Relaxed structures: As2S3

In As2S3, one As atom in 16 (site 1 of 4) was replaced by Zn or Sb. All runs used one cell of 40 atoms, in which the atoms and the lattice relaxed.

As2S3 (P-1), relaxed in r2SCAN+D3(BJ)-ATM+SOC:
{"group": "P-1", "cell": {"a": 5.775, "b": 8.823, "c": 10.31, "alpha": 78.06, "beta": 76.56, "gamma": 89.87}, "sites": [["As", "2i", 0.0608, 0.1369, 0.3313], ["As", "2i", 0.1809, 0.8265, 0.1635], ["As", "2i", 0.3824, 0.6771, 0.833], ["As", "2i", 0.3953, 0.3619, 0.6732], ["S", "2i", 0.0596, 0.2756, 0.6274], ["S", "2i", 0.0923, 0.0792, 0.1225], ["S", "2i", 0.2388, 0.3788, 0.2527], ["S", "2i", 0.255, 0.4248, 0.8801], ["S", "2i", 0.3126, 0.7756, 0.6238], ["S", "2i", 0.4947, 0.8802, 0.2448]]}

Zn substituting for As (site 1 of 4) in As2S3 (P-1), 1 in 16, relaxed in r2SCAN+D3(BJ):
40
Lattice="-5.846 8.6292 0.123 -3.4321 2.1386 9.7101 5.9225 8.644 -0.0181" pbc="T T T"
S -4.685 9.452 0.99
S -1.146 5.09 1.249
S 0.877 9.49 1.245
S -0.89 13.82 1.267
As -4.211 7.401 1.653
As 1.547 7.37 1.653
As -1.906 3.009 1.777
As -1.771 11.785 1.764
S 3.568 8.091 2.349
S -2.232 8.043 2.542
S 2.041 12.427 2.496
Zn -4.892 10.818 2.762
S -3.55 12.599 2.78
As -1.376 6.082 3.283
As 1.237 10.456 3.283
As -1.281 14.823 3.259
S -0.973 2.525 3.738
S 0.68 6.935 3.723
S -5.209 7.145 3.699
S -0.801 11.259 3.771
S -2.557 8.092 6.116
S 1.864 12.423 6.113
S -2.587 16.723 6.112
S -3.991 12.392 6.177
As 1.212 8.924 6.492
As -4.599 8.981 6.525
As -2.018 4.657 6.559
As -1.938 13.243 6.6
S -5.545 7.019 7.209
S 0.335 6.962 7.266
S -6.913 11.331 7.352
S -1.046 11.311 7.414
As -1.562 16.364 8.115
As -1.609 7.696 8.152
As -4.933 11.995 8.219
As 0.977 11.972 8.177
S 1.583 9.831 8.542
S -2.294 5.596 8.625
S -4.332 9.851 8.616
S -2.186 14.252 8.635

Zn substituting for As (site 1 of 4) in As2S3 (P-1), 1 in 16, relaxed in rVV10:
40
Lattice="-5.9573 8.5844 0.2098 -3.7207 2.0736 9.7245 6.1105 8.6525 -0.1874" pbc="T T T"
S -4.795 9.526 1.004
S -1.305 5.018 1.187
S 0.837 9.499 1.151
S -0.926 13.718 1.151
As 1.519 7.32 1.522
As -4.363 7.395 1.635
As -1.893 11.695 1.732
As -2.101 2.919 1.802
S 3.591 8.083 2.179
S -2.328 8.036 2.515
S 2.072 12.435 2.488
Zn -5.048 10.881 2.835
S -3.631 12.651 2.818
As -1.28 14.761 3.19
As -1.454 6.038 3.272
As 1.216 10.42 3.262
S 0.669 6.882 3.659
S -5.351 7.128 3.732
S -1.035 2.482 3.773
S -0.87 11.212 3.778
S -2.728 8.064 6.038
S 1.781 12.359 6.021
S -2.709 16.6 6.009
S -4.183 12.295 6.159
As 1.159 8.839 6.34
As -2.246 4.638 6.548
As -4.83 8.914 6.487
As -2.061 13.135 6.547
S 0.208 6.848 7.114
S -5.788 6.9 7.181
S -1.137 11.179 7.409
S -7.168 11.253 7.439
As -1.595 16.313 8.031
As -1.691 7.72 8.097
As 0.936 11.881 8.16
As -5.121 11.943 8.266
S 1.567 9.691 8.461
S -2.251 14.178 8.63
S -2.467 5.623 8.658
S -4.554 9.736 8.654

Zn substituting for As (site 1 of 4) in As2S3 (P-1), 1 in 16, relaxed in r2SCAN+D3(BJ)-ATM+SOC:
40
Lattice="-5.8589 8.663 0.1007 -3.4123 2.1398 9.7504 5.9305 8.6745 -0.0089" pbc="T T T"
S -4.679 9.48 0.975
S -1.138 5.115 1.257
S 0.896 9.522 1.251
S -0.875 13.877 1.27
As -4.206 7.433 1.651
As 1.564 7.401 1.665
As -1.89 3.03 1.779
As -1.753 11.837 1.761
S 3.583 8.118 2.372
S -2.226 8.071 2.547
S 2.058 12.465 2.505
Zn -4.886 10.861 2.736
S -3.541 12.639 2.773
As -1.369 6.11 3.289
As 1.25 10.494 3.288
As -1.275 14.883 3.259
S -0.954 2.541 3.737
S 0.687 6.963 3.731
S -5.213 7.179 3.694
S -0.788 11.304 3.769
S -2.558 8.111 6.147
S 1.884 12.454 6.146
S -2.588 16.775 6.136
S -3.981 12.428 6.197
As 1.223 8.948 6.531
As -2.006 4.66 6.584
As -4.599 9.006 6.553
As -1.93 13.285 6.624
S -5.55 7.045 7.235
S 0.34 6.987 7.301
S -6.912 11.369 7.355
S -1.036 11.352 7.434
As -1.567 16.411 8.141
As -1.612 7.708 8.181
As -4.935 12.031 8.234
As 0.987 12.005 8.206
S -2.288 5.602 8.648
S -4.336 9.886 8.64
S 1.585 9.862 8.581
S -2.184 14.295 8.657

Sb substituting for As (site 1 of 4) in As2S3 (P-1), 1 in 16, relaxed in r2SCAN+D3(BJ):
40
Lattice="-5.7396 8.8137 0.0824 -3.3544 2.1405 9.7996 5.8239 8.8398 -0.0443" pbc="T T T"
S -1.108 5.311 1.216
S -4.846 9.742 1.22
S 0.889 9.785 1.193
S -1.005 14.215 1.177
As -4.238 7.613 1.611
As 1.517 7.655 1.607
As -1.7 12.107 1.617
As -1.754 3.193 1.701
S -2.225 8.285 2.386
S 3.529 8.325 2.369
S 2.058 12.727 2.41
S -3.64 12.806 2.507
As -1.406 6.334 3.227
As 1.243 10.769 3.222
As -1.342 15.179 3.211
Sb -4.445 10.685 3.47
S -5.112 7.19 3.686
S 0.644 7.197 3.664
S -0.799 11.644 3.664
S -0.942 2.824 3.786
S -2.505 8.172 6.141
S 1.867 12.63 6.121
S -3.939 12.611 6.202
S -2.437 16.991 6.153
As 1.26 9.058 6.51
As -1.9 4.631 6.604
As -4.547 9.012 6.634
As -1.871 13.455 6.607
S 0.412 7.092 7.283
S -5.379 7.048 7.408
S -1.022 11.491 7.377
S -6.813 11.473 7.473
As -1.553 7.751 8.171
As 0.985 12.152 8.17
As -1.54 16.561 8.202
As -4.804 12.116 8.263
S -2.179 5.628 8.638
S 1.594 10.009 8.551
S -2.162 14.43 8.642
S -4.184 9.979 8.662

Sb substituting for As (site 1 of 4) in As2S3 (P-1), 1 in 16, relaxed in rVV10:
40
Lattice="-5.8573 8.8108 0.1043 -3.5499 2.0816 9.8111 5.9613 8.8496 -0.1688" pbc="T T T"
S -1.123 14.195 1.049
S -1.244 5.287 1.141
S 0.822 9.796 1.114
S -5.051 9.782 1.19
As 1.487 7.624 1.503
As -4.409 7.613 1.569
As -1.864 12.07 1.556
As -1.928 3.143 1.69
S -2.352 8.309 2.344
S 3.529 8.348 2.276
S 2.03 12.762 2.363
S -3.79 12.863 2.512
As -1.414 15.164 3.15
As -1.5 6.326 3.21
As 1.179 10.777 3.202
Sb -4.621 10.705 3.507
S 0.612 7.176 3.618
S -0.914 11.646 3.648
S -5.267 7.188 3.707
S -1.052 2.823 3.809
S 1.847 12.596 6.008
S -2.488 16.927 6.03
S -2.579 8.109 6.073
S -4.093 12.588 6.167
As 1.277 8.996 6.373
As -1.96 13.416 6.532
As -1.997 4.589 6.576
As -4.672 8.938 6.573
S 0.393 7 7.173
S -1.075 11.413 7.311
S -5.53 6.941 7.371
S -6.994 11.392 7.49
As -1.558 7.743 8.137
As 0.966 12.122 8.116
As -1.539 16.552 8.123
As -4.952 12.081 8.286
S 1.618 9.941 8.475
S -2.196 14.397 8.632
S -2.228 5.598 8.672
S -4.291 9.904 8.657
